Relaxed structures: RhIn

In RhIn, every Rh atom was replaced by Co or Au. Each began in the structure of RhIn, and the atoms and the lattice relaxed within its symmetry.

CoIn (Pm-3m), spin-polarized, relaxed in LDA (our DFT code):
{"group": "Pm-3m", "cell": {"a": 3.039}, "sites": [["Co", "1a", 0, 0, 0], ["In", "1b", 0.5, 0.5, 0.5]]}

CoIn (Pm-3m), spin-polarized, relaxed in r2SCAN+rVV10 (VASP):
{"group": "Pm-3m", "cell": {"a": 3.1}, "sites": [["Co", "1a", 0, 0, 0], ["In", "1b", 0.5, 0.5, 0.5]]}

CoIn (Pm-3m), spin-polarized, relaxed in HSE06 (our DFT code) (doubtful):
{"group": "Pm-3m", "cell": {"a": 3.252}, "sites": [["Co", "1a", 0, 0, 0], ["In", "1b", 0.5, 0.5, 0.5]]}

AuIn (Pm-3m), unstable to distortion according to a learned potential, relaxed in LDA (our DFT code):
{"group": "Pm-3m", "cell": {"a": 3.387}, "sites": [["Au", "1a", 0, 0, 0], ["In", "1b", 0.5, 0.5, 0.5]]}

AuIn (Pm-3m), unstable to distortion according to a learned potential, relaxed in sX-LDA (VASP):
{"group": "Pm-3m", "cell": {"a": 3.453}, "sites": [["Au", "1a", 0, 0, 0], ["In", "1b", 0.5, 0.5, 0.5]]}

AuIn (Pm-3m), unstable to distortion according to a learned potential, relaxed in HSE06 (our DFT code):
{"group": "Pm-3m", "cell": {"a": 3.467}, "sites": [["Au", "1a", 0, 0, 0], ["In", "1b", 0.5, 0.5, 0.5]]}

AuIn (Pm-3m), unstable to distortion according to a learned potential, relaxed in optB88-vdW (CP2K):
{"group": "Pm-3m", "cell": {"a": 3.518}, "sites": [["Au", "1a", 0, 0, 0], ["In", "1b", 0.5, 0.5, 0.5]]}

CoIn (Pm-3m), held on the lattice of RhIn, spin-polarized, relaxed in r2SCAN (our DFT code):
{"group": "Pm-3m", "cell": {"a": 3.204}, "sites": [["Co", "1a", 0, 0, 0], ["In", "1b", 0.5, 0.5, 0.5]]}

CoIn (Pm-3m), held on the lattice of RhIn, spin-polarized, relaxed in PBEsol (Quantum ESPRESSO):
{"group": "Pm-3m", "cell": {"a": 3.185}, "sites": [["Co", "1a", 0, 0, 0], ["In", "1b", 0.5, 0.5, 0.5]]}

CoIn (Pm-3m), held on the lattice of RhIn, spin-polarized, relaxed in LDA (our DFT code):
{"group": "Pm-3m", "cell": {"a": 3.161}, "sites": [["Co", "1a", 0, 0, 0], ["In", "1b", 0.5, 0.5, 0.5]]}

CoIn (Pm-3m), held on the lattice of RhIn, spin-polarized, relaxed in r2SCAN+rVV10 (VASP):
{"group": "Pm-3m", "cell": {"a": 3.199}, "sites": [["Co", "1a", 0, 0, 0], ["In", "1b", 0.5, 0.5, 0.5]]}

CoIn (Pm-3m), held on the lattice of RhIn, spin-polarized, relaxed in HSE06 (our DFT code):
{"group": "Pm-3m", "cell": {"a": 3.198}, "sites": [["Co", "1a", 0, 0, 0], ["In", "1b", 0.5, 0.5, 0.5]]}
